Relaxed structures: Pb2Si3C3Sn2

In Pb2Si3C3Sn2, every Pb atom was replaced by Ti, Zr or Ta. Each began in the structure of Pb2Si3C3Sn2, and the atoms and the lattice relaxed within its symmetry.

Ti2Si3C3Sn2 (R3m), spin-polarized, unstable to distortion according to a learned potential, relaxed in rev-vdW-DF2 (VASP):
{"group": "R3m", "cell": {"a": 3.146, "c": 53.8}, "sites": [["C", "3a", 0, 0, 0.0022], ["C", "3a", 0, 0, 0.3817], ["C", "3a", 0, 0, 0.6228], ["Si", "3a", 0, 0, 0.0373], ["Si", "3a", 0, 0, 0.657], ["Si", "3a", 0, 0, 0.8446], ["Sn", "3a", 0, 0, 0.2682], ["Sn", "3a", 0, 0, 0.4229], ["Ti", "3a", 0, 0, 0.2156], ["Ti", "3a", 0, 0, 0.7978]]}

Zr2Si3C3Sn2 (R3m), held on the lattice of Pb2Si3C3Sn2, relaxed in rev-vdW-DF2 (VASP):
{"group": "R3m", "cell": {"a": 3.246, "c": 60.026}, "sites": [["C", "3a", 0, 0, 0.3731], ["C", "3a", 0, 0, 0.6212], ["C", "3a", 0, 0, 0.9971], ["Si", "3a", 0, 0, 0.1569], ["Si", "3a", 0, 0, 0.3416], ["Si", "3a", 0, 0, 0.9647], ["Sn", "3a", 0, 0, 0.582], ["Sn", "3a", 0, 0, 0.7252], ["Zr", "3a", 0, 0, 0.2045], ["Zr", "3a", 0, 0, 0.7837]]}
